Relaxed structures: Zr4Ir4Si3Ge

In Zr4Ir4Si3Ge, every Ir atom was replaced by Ni or Cu. Each began in the structure of Zr4Ir4Si3Ge, and the atoms and the lattice relaxed within its symmetry.

Zr4Ni4Si3Ge (Pm), relaxed in r2SCAN:
{"group": "Pm", "cell": {"a": 6.491, "b": 3.819, "c": 7.271, "beta": 90.25}, "sites": [["Ge", "1a", 0.2709, 0, 0.1143], ["Ni", "1a", 0.1347, 0, 0.4451], ["Ni", "1a", 0.6475, 0, 0.0616], ["Ni", "1b", 0.3632, 0.5, 0.9304], ["Ni", "1b", 0.8602, 0.5, 0.5616], ["Si", "1a", 0.7738, 0, 0.389], ["Si", "1b", 0.2263, 0.5, 0.6107], ["Si", "1b", 0.7266, 0.5, 0.8877], ["Zr", "1a", 0.014, 0, 0.8111], ["Zr", "1a", 0.5154, 0, 0.6866], ["Zr", "1b", 0.4866, 0.5, 0.3129], ["Zr", "1b", 0.9808, 0.5, 0.1892]]}

Zr4Ni4Si3Ge (Pm), relaxed in r2SCAN+rVV10:
{"group": "Pm", "cell": {"a": 6.474, "b": 3.81, "c": 7.255, "beta": 90.24}, "sites": [["Ge", "1a", 0.2709, 0, 0.1143], ["Ni", "1a", 0.135, 0, 0.4449], ["Ni", "1a", 0.6474, 0, 0.0615], ["Ni", "1b", 0.363, 0.5, 0.9307], ["Ni", "1b", 0.8602, 0.5, 0.5616], ["Si", "1a", 0.7738, 0, 0.3889], ["Si", "1b", 0.2263, 0.5, 0.6108], ["Si", "1b", 0.7264, 0.5, 0.8876], ["Zr", "1a", 0.0141, 0, 0.8113], ["Zr", "1a", 0.5156, 0, 0.6864], ["Zr", "1b", 0.4864, 0.5, 0.313], ["Zr", "1b", 0.9809, 0.5, 0.1889]]}

Zr4Ni4Si3Ge (Pm), relaxed in HSE06:
{"group": "Pm", "cell": {"a": 6.488, "b": 3.81, "c": 7.257, "beta": 90.23}, "sites": [["Ge", "1a", 0.2692, 0, 0.1154], ["Ni", "1a", 0.1346, 0, 0.4452], ["Ni", "1a", 0.6469, 0, 0.0609], ["Ni", "1b", 0.3635, 0.5, 0.9314], ["Ni", "1b", 0.8604, 0.5, 0.5608], ["Si", "1a", 0.7721, 0, 0.3883], ["Si", "1b", 0.228, 0.5, 0.6114], ["Si", "1b", 0.7285, 0.5, 0.8868], ["Zr", "1a", 0.0145, 0, 0.8102], ["Zr", "1a", 0.5158, 0, 0.6877], ["Zr", "1b", 0.4861, 0.5, 0.3121], ["Zr", "1b", 0.9803, 0.5, 0.1898]]}

Zr4Cu4Si3Ge (Pm), relaxed in PBEsol:
{"group": "Pm", "cell": {"a": 6.47, "b": 3.918, "c": 7.236, "beta": 90.04}, "sites": [["Cu", "1a", 0.1684, 0, 0.4275], ["Cu", "1a", 0.6792, 0, 0.0779], ["Cu", "1b", 0.3288, 0.5, 0.9162], ["Cu", "1b", 0.827, 0.5, 0.5775], ["Ge", "1a", 0.2805, 0, 0.1004], ["Si", "1a", 0.7809, 0, 0.4015], ["Si", "1b", 0.2191, 0.5, 0.5985], ["Si", "1b", 0.7185, 0.5, 0.901], ["Zr", "1a", 0.0061, 0, 0.8032], ["Zr", "1a", 0.509, 0, 0.6937], ["Zr", "1b", 0.4933, 0.5, 0.3063], ["Zr", "1b", 0.9892, 0.5, 0.1963]]}

Zr4Cu4Si3Ge (Pm), relaxed in r2SCAN+rVV10:
{"group": "Pm", "cell": {"a": 6.506, "b": 3.929, "c": 7.265, "beta": 90.05}, "sites": [["Cu", "1a", 0.1673, 0, 0.4279], ["Cu", "1a", 0.6789, 0, 0.0778], ["Cu", "1b", 0.3298, 0.5, 0.916], ["Cu", "1b", 0.8277, 0.5, 0.5773], ["Ge", "1a", 0.2802, 0, 0.1001], ["Si", "1a", 0.7808, 0, 0.4019], ["Si", "1b", 0.2193, 0.5, 0.5982], ["Si", "1b", 0.7186, 0.5, 0.9014], ["Zr", "1a", 0.0059, 0, 0.8031], ["Zr", "1a", 0.509, 0, 0.6936], ["Zr", "1b", 0.4934, 0.5, 0.3062], ["Zr", "1b", 0.989, 0.5, 0.1964]]}

Zr4Cu4Si3Ge (Pm), relaxed in HSE06:
{"group": "Pm", "cell": {"a": 6.526, "b": 3.944, "c": 7.304, "beta": 90.08}, "sites": [["Cu", "1a", 0.1658, 0, 0.4286], ["Cu", "1a", 0.6756, 0, 0.0762], ["Cu", "1b", 0.3325, 0.5, 0.9181], ["Cu", "1b", 0.8297, 0.5, 0.576], ["Ge", "1a", 0.2763, 0, 0.1017], ["Si", "1a", 0.7771, 0, 0.4002], ["Si", "1b", 0.2232, 0.5, 0.5998], ["Si", "1b", 0.7227, 0.5, 0.8996], ["Zr", "1a", 0.0077, 0, 0.8024], ["Zr", "1a", 0.5108, 0, 0.6943], ["Zr", "1b", 0.4916, 0.5, 0.3059], ["Zr", "1b", 0.987, 0.5, 0.1971]]}

Zr4Cu4Si3Ge (Pm), held on the lattice of Zr4Ir4Si3Ge, relaxed in r2SCAN:
{"group": "Pm", "cell": {"a": 6.58, "b": 3.979, "c": 7.438, "beta": 90.19}, "sites": [["Cu", "1a", 0.1649, 0, 0.4293], ["Cu", "1a", 0.6771, 0, 0.0771], ["Cu", "1b", 0.3325, 0.5, 0.9158], ["Cu", "1b", 0.8299, 0.5, 0.5766], ["Ge", "1a", 0.2787, 0, 0.1009], ["Si", "1a", 0.7799, 0, 0.4011], ["Si", "1b", 0.2204, 0.5, 0.5991], ["Si", "1b", 0.7198, 0.5, 0.9007], ["Zr", "1a", 0.0069, 0, 0.8038], ["Zr", "1a", 0.5106, 0, 0.6924], ["Zr", "1b", 0.492, 0.5, 0.3074], ["Zr", "1b", 0.9874, 0.5, 0.1959]]}

Zr4Cu4Si3Ge (Pm), held on the lattice of Zr4Ir4Si3Ge, relaxed in PBEsol:
{"group": "Pm", "cell": {"a": 6.53, "b": 3.958, "c": 7.408, "beta": 90.21}, "sites": [["Cu", "1a", 0.1661, 0, 0.4287], ["Cu", "1a", 0.677, 0, 0.0772], ["Cu", "1b", 0.3315, 0.5, 0.9163], ["Cu", "1b", 0.8293, 0.5, 0.5767], ["Ge", "1a", 0.2793, 0, 0.1013], ["Si", "1a", 0.7803, 0, 0.4006], ["Si", "1b", 0.2199, 0.5, 0.5996], ["Si", "1b", 0.7194, 0.5, 0.9001], ["Zr", "1a", 0.0072, 0, 0.8043], ["Zr", "1a", 0.5105, 0, 0.6921], ["Zr", "1b", 0.4918, 0.5, 0.3079], ["Zr", "1b", 0.9877, 0.5, 0.1953]]}

Zr4Cu4Si3Ge (Pm), held on the lattice of Zr4Ir4Si3Ge, relaxed in r2SCAN+rVV10:
{"group": "Pm", "cell": {"a": 6.561, "b": 3.97, "c": 7.422, "beta": 90.2}, "sites": [["Cu", "1a", 0.1653, 0, 0.429], ["Cu", "1a", 0.6771, 0, 0.0772], ["Cu", "1b", 0.332, 0.5, 0.9159], ["Cu", "1b", 0.8296, 0.5, 0.5767], ["Ge", "1a", 0.2791, 0, 0.1008], ["Si", "1a", 0.7803, 0, 0.4012], ["Si", "1b", 0.22, 0.5, 0.599], ["Si", "1b", 0.7194, 0.5, 0.9008], ["Zr", "1a", 0.0069, 0, 0.8038], ["Zr", "1a", 0.5104, 0, 0.6924], ["Zr", "1b", 0.4921, 0.5, 0.3074], ["Zr", "1b", 0.9877, 0.5, 0.1958]]}

Zr4Cu4Si3Ge (Pm), held on the lattice of Zr4Ir4Si3Ge, relaxed in HSE06:
{"group": "Pm", "cell": {"a": 6.559, "b": 3.969, "c": 7.406, "beta": 90.2}, "sites": [["Cu", "1a", 0.1642, 0, 0.4294], ["Cu", "1a", 0.6739, 0, 0.0756], ["Cu", "1b", 0.3345, 0.5, 0.9184], ["Cu", "1b", 0.8315, 0.5, 0.5755], ["Ge", "1a", 0.2753, 0, 0.1025], ["Si", "1a", 0.7765, 0, 0.3995], ["Si", "1b", 0.2238, 0.5, 0.6007], ["Si", "1b", 0.7235, 0.5, 0.8988], ["Zr", "1a", 0.0086, 0, 0.8029], ["Zr", "1a", 0.5119, 0, 0.6933], ["Zr", "1b", 0.4906, 0.5, 0.3069], ["Zr", "1b", 0.9858, 0.5, 0.1966]]}
